Relaxed structures: MoP

Biaxial strain was applied to MoP in the (11-20) plane. Positive strain is tensile. The atoms and the rest of the lattice relaxed, so that the only stress is the imposed one.

MoP (P-6m2), relaxed in PBEsol+SOC (our DFT code):
{"group": "P-6m2", "cell": {"a": 3.207, "c": 3.173}, "sites": [["Mo", "1e", "2/3", "1/3", 0], ["P", "1b", 0, 0, 0.5]]}

MoP (P-6m2), relaxed in MS1 (VASP):
{"group": "P-6m2", "cell": {"a": 3.224, "c": 3.186}, "sites": [["Mo", "1e", "2/3", "1/3", 0], ["P", "1b", 0, 0, 0.5]]}

MoP (P-6m2), relaxed in r2SCAN+D3(BJ) (our DFT code):
{"group": "P-6m2", "cell": {"a": 3.216, "c": 3.172}, "sites": [["Mo", "1e", "2/3", "1/3", 0], ["P", "1b", 0, 0, 0.5]]}

MoP (P-6m2), relaxed in HSE06 (our DFT code):
{"group": "P-6m2", "cell": {"a": 3.201, "c": 3.173}, "sites": [["Mo", "1e", "2/3", "1/3", 0], ["P", "1b", 0, 0, 0.5]]}

MoP (P-6m2), -2% biaxial strain in the (11-20) plane, relaxed in r2SCAN (our DFT code):
{"group": "Amm2", "cell": {"a": 3.117, "b": 3.289, "c": 5.491}, "sites": [["Mo", "2a", 0, 0, 0.9981], ["P", "2b", 0.5, 0, 0.3352]]}

MoP (P-6m2), -2% biaxial strain in the (11-20) plane, relaxed in PBEsol (VASP):
{"group": "Amm2", "cell": {"a": 3.111, "b": 3.266, "c": 5.445}, "sites": [["Mo", "2a", 0, 0, 0.9979], ["P", "2b", 0.5, 0, 0.3354]]}

MoP (P-6m2), -2% biaxial strain in the (11-20) plane, relaxed in PBEsol+SOC (our DFT code):
{"group": "Amm2", "cell": {"a": 3.11, "b": 3.266, "c": 5.444}, "sites": [["Mo", "2a", 0, 0, 0.9979], ["P", "2b", 0.5, 0, 0.3354]]}

MoP (P-6m2), -2% biaxial strain in the (11-20) plane, relaxed in MS1 (VASP):
{"group": "Amm2", "cell": {"a": 3.122, "b": 3.28, "c": 5.472}, "sites": [["Mo", "2a", 0, 0, 0.998], ["P", "2b", 0.5, 0, 0.3353]]}

MoP (P-6m2), -2% biaxial strain in the (11-20) plane, relaxed in r2SCAN+D3(BJ) (our DFT code):
{"group": "Amm2", "cell": {"a": 3.108, "b": 3.27, "c": 5.459}, "sites": [["Mo", "2a", 0, 0, 0.9981], ["P", "2b", 0.5, 0, 0.3353]]}

MoP (P-6m2), -2% biaxial strain in the (11-20) plane, relaxed in HSE06 (our DFT code):
{"group": "Amm2", "cell": {"a": 3.109, "b": 3.253, "c": 5.434}, "sites": [["Mo", "2a", 0, 0, 0.9982], ["P", "2b", 0.5, 0, 0.3352]]}

MoP (P-6m2), -1% biaxial strain in the (11-20) plane, relaxed in r2SCAN (our DFT code):
{"group": "Amm2", "cell": {"a": 3.149, "b": 3.261, "c": 5.547}, "sites": [["Mo", "2a", 0, 0, 0.9991], ["P", "2b", 0.5, 0, 0.3342]]}

MoP (P-6m2), -1% biaxial strain in the (11-20) plane, relaxed in PBEsol (VASP):
{"group": "Amm2", "cell": {"a": 3.142, "b": 3.235, "c": 5.501}, "sites": [["Mo", "2a", 0, 0, 0.999], ["P", "2b", 0.5, 0, 0.3343]]}

MoP (P-6m2), -1% biaxial strain in the (11-20) plane, relaxed in PBEsol+SOC (our DFT code):
{"group": "Amm2", "cell": {"a": 3.141, "b": 3.235, "c": 5.499}, "sites": [["Mo", "2a", 0, 0, 0.999], ["P", "2b", 0.5, 0, 0.3343]]}

MoP (P-6m2), -1% biaxial strain in the (11-20) plane, relaxed in MS1 (VASP):
{"group": "Amm2", "cell": {"a": 3.154, "b": 3.25, "c": 5.528}, "sites": [["Mo", "2a", 0, 0, 0.9991], ["P", "2b", 0.5, 0, 0.3342]]}

MoP (P-6m2), -1% biaxial strain in the (11-20) plane, relaxed in r2SCAN+D3(BJ) (our DFT code):
{"group": "Amm2", "cell": {"a": 3.14, "b": 3.242, "c": 5.514}, "sites": [["Mo", "2a", 0, 0, 0.9991], ["P", "2b", 0.5, 0, 0.3342]]}

MoP (P-6m2), -1% biaxial strain in the (11-20) plane, relaxed in HSE06 (our DFT code):
{"group": "Amm2", "cell": {"a": 3.141, "b": 3.226, "c": 5.489}, "sites": [["Mo", "2a", 0, 0, 0.9992], ["P", "2b", 0.5, 0, 0.3342]]}

MoP (P-6m2), +1% biaxial strain in the (11-20) plane, relaxed in r2SCAN (our DFT code):
{"group": "Amm2", "cell": {"a": 3.213, "b": 3.212, "c": 5.659}, "sites": [["Mo", "2a", 0, 0, 0.9993], ["P", "2b", 0.5, 0, 0.6674]]}

MoP (P-6m2), +1% biaxial strain in the (11-20) plane, relaxed in PBEsol (VASP):
{"group": "Amm2", "cell": {"a": 3.206, "b": 3.183, "c": 5.612}, "sites": [["Mo", "2a", 0, 0, 0.9992], ["P", "2b", 0.5, 0, 0.6675]]}

MoP (P-6m2), +1% biaxial strain in the (11-20) plane, relaxed in PBEsol+SOC (our DFT code):
{"group": "Amm2", "cell": {"a": 3.205, "b": 3.182, "c": 5.61}, "sites": [["Mo", "2a", 0, 0, 0.9992], ["P", "2b", 0.5, 0, 0.6675]]}

MoP (P-6m2), +1% biaxial strain in the (11-20) plane, relaxed in MS1 (VASP):
{"group": "Amm2", "cell": {"a": 3.218, "b": 3.2, "c": 5.64}, "sites": [["Mo", "2a", 0, 0, 0.9992], ["P", "2b", 0.5, 0, 0.6674]]}

MoP (P-6m2), +1% biaxial strain in the (11-20) plane, relaxed in r2SCAN+D3(BJ) (our DFT code):
{"group": "Amm2", "cell": {"a": 3.203, "b": 3.193, "c": 5.626}, "sites": [["Mo", "2a", 0, 0, 0.9992], ["P", "2b", 0.5, 0, 0.6674]]}

MoP (P-6m2), +1% biaxial strain in the (11-20) plane, relaxed in HSE06 (our DFT code):
{"group": "Amm2", "cell": {"a": 3.204, "b": 3.179, "c": 5.6}, "sites": [["Mo", "2a", 0, 0, 0.9993], ["P", "2b", 0.5, 0, 0.6674]]}

MoP (P-6m2), +2% biaxial strain in the (11-20) plane, relaxed in r2SCAN (our DFT code):
{"group": "Amm2", "cell": {"a": 3.245, "b": 3.19, "c": 5.715}, "sites": [["Mo", "2a", 0, 0, 0.9987], ["P", "2b", 0.5, 0, 0.668]]}

MoP (P-6m2), +2% biaxial strain in the (11-20) plane, relaxed in PBEsol (VASP):
{"group": "Amm2", "cell": {"a": 3.237, "b": 3.16, "c": 5.667}, "sites": [["Mo", "2a", 0, 0, 0.9984], ["P", "2b", 0.5, 0, 0.6682]]}

MoP (P-6m2), +2% biaxial strain in the (11-20) plane, relaxed in PBEsol+SOC (our DFT code):
{"group": "Amm2", "cell": {"a": 3.236, "b": 3.159, "c": 5.666}, "sites": [["Mo", "2a", 0, 0, 0.9984], ["P", "2b", 0.5, 0, 0.6682]]}

MoP (P-6m2), +2% biaxial strain in the (11-20) plane, relaxed in MS1 (VASP):
{"group": "Amm2", "cell": {"a": 3.25, "b": 3.178, "c": 5.695}, "sites": [["Mo", "2a", 0, 0, 0.9986], ["P", "2b", 0.5, 0, 0.6681]]}

MoP (P-6m2), +2% biaxial strain in the (11-20) plane, relaxed in r2SCAN+D3(BJ) (our DFT code):
{"group": "Amm2", "cell": {"a": 3.235, "b": 3.171, "c": 5.681}, "sites": [["Mo", "2a", 0, 0, 0.9986], ["P", "2b", 0.5, 0, 0.6681]]}

MoP (P-6m2), +2% biaxial strain in the (11-20) plane, relaxed in HSE06 (our DFT code):
{"group": "Amm2", "cell": {"a": 3.236, "b": 3.158, "c": 5.655}, "sites": [["Mo", "2a", 0, 0, 0.9987], ["P", "2b", 0.5, 0, 0.668]]}

MoP (P-6m2), +2% biaxial strain in the (11-20) plane, other dimensions held, relaxed in r2SCAN (our DFT code):
{"group": "Amm2", "cell": {"a": 3.245, "b": 3.235, "c": 5.715}, "sites": [["Mo", "2a", 0, 0, 0.9992], ["P", "2b", 0.5, 0, 0.6674]]}

MoP (P-6m2), +2% biaxial strain in the (11-20) plane, other dimensions held, relaxed in PBEsol (VASP):
{"group": "Amm2", "cell": {"a": 3.237, "b": 3.208, "c": 5.667}, "sites": [["Mo", "2a", 0, 0, 0.9991], ["P", "2b", 0.5, 0, 0.6675]]}

MoP (P-6m2), +2% biaxial strain in the (11-20) plane, other dimensions held, relaxed in PBEsol+SOC (our DFT code):
{"group": "Amm2", "cell": {"a": 3.236, "b": 3.207, "c": 5.666}, "sites": [["Mo", "2a", 0, 0, 0.9991], ["P", "2b", 0.5, 0, 0.6675]]}

MoP (P-6m2), +2% biaxial strain in the (11-20) plane, other dimensions held, relaxed in MS1 (VASP):
{"group": "Amm2", "cell": {"a": 3.25, "b": 3.224, "c": 5.695}, "sites": [["Mo", "2a", 0, 0, 0.9992], ["P", "2b", 0.5, 0, 0.6675]]}

MoP (P-6m2), +2% biaxial strain in the (11-20) plane, other dimensions held, relaxed in r2SCAN+D3(BJ) (our DFT code):
{"group": "Amm2", "cell": {"a": 3.235, "b": 3.216, "c": 5.681}, "sites": [["Mo", "2a", 0, 0, 0.9992], ["P", "2b", 0.5, 0, 0.6675]]}

MoP (P-6m2), +2% biaxial strain in the (11-20) plane, other dimensions held, relaxed in HSE06 (our DFT code):
{"group": "Amm2", "cell": {"a": 3.236, "b": 3.201, "c": 5.655}, "sites": [["Mo", "2a", 0, 0, 0.9992], ["P", "2b", 0.5, 0, 0.6674]]}
